NdFe4C4 (P42/n)

The starting structure is that of NdOs4B4 (P42/n), with Os replaced by Fe, and B replaced by C.

Method
VASP relaxed the atoms and the lattice in PBE, with PBE PAW potentials (C, Fe_pv, Nd_3), a 520 eV cutoff, Gaussian smearing of 0.1 eV and 4×4×8 k-points along the computed cell's own vectors. The spins are collinear and spin–orbit coupling is left out, so no moment has an orbital part. An atom's moment is the part within a sphere round it, so the atoms' moments needn't add up to the cell's. In a test, such moments on V to Ni lay typically 0.2 to 0.4 μB from measured ordered moments. In a test, a search of spin orders like the one below ended with antiparallel spins for three in four known antiferromagnets, and with parallel ones for seven in eight ferromagnets.

Computing times, on virtual CPUs of a shared Intel Xeon server
Method | k-points | Work | Runs | Total CPU time
PBE (VASP) | 4×4×8 | 1 cell of 18 atoms, relaxed | 5 | 2.1 h
A total includes any relaxation, mostly from another method's geometry, and further runs for band edges, spin states, other properties or references, whose cells and meshes can differ.

The 4f electrons of Nd are frozen in the core, as in Nd³⁺, so no computed moment includes theirs. By Hund's rules the free ion has 3.27 μB, from spin and orbit together, and a crystal's field can lower that. The PBE formation energy is against the pure elements, each relaxed by the same method, and has no fitted corrections. In a test on known compounds, such values lay typically 0.05 eV per atom from measured enthalpies, and over 0.18 in one case of ten.

Results
Property | Method and value
Net spin moment of the 18-atom cell, without the 4f electrons of Nd | PBE gives 5.20 μB
Formation energy | PBE gives 0.060 eV/atom
Volume | PBE gives 9.96 Å³ per atom

In PBE the state given has parallel spins, and no gap or one of under 0.1 eV. Its spins started with sizes of 3 μB on Fe. The crystal was first relaxed from a start with parallel spins, and two other patterns of signs were then tried at that geometry. The first state is the one given. The nearest other had antiparallel spins that cancel, and lay 19 meV per atom of Fe above it. An order that wasn't tried may lie lower. The relaxation kept the symmetry of the atoms and their starting spins. Any distortions of under 0.02 Å were then averaged out.

As the formation energy is positive, the crystal is unstable against its elements in this method.

Structure
The crystal is tetragonal, P42/n (No. 86, origin choice 1), with a = 7.078 Å, c = 3.580 Å. These and the sites are of the conventional cell, and the computed one has 18 atoms.

Element | Site | Position | Spin moment in PBE, without the 4f electrons of Nd (μB)
C | 8g | 0.1705, 0.7145, 0.1210 | −0.01
Fe | 8g | 0.0979, 0.3447, 0.1249 | 0.68
Nd | 2b | 0, 0, 1/2 | −0.03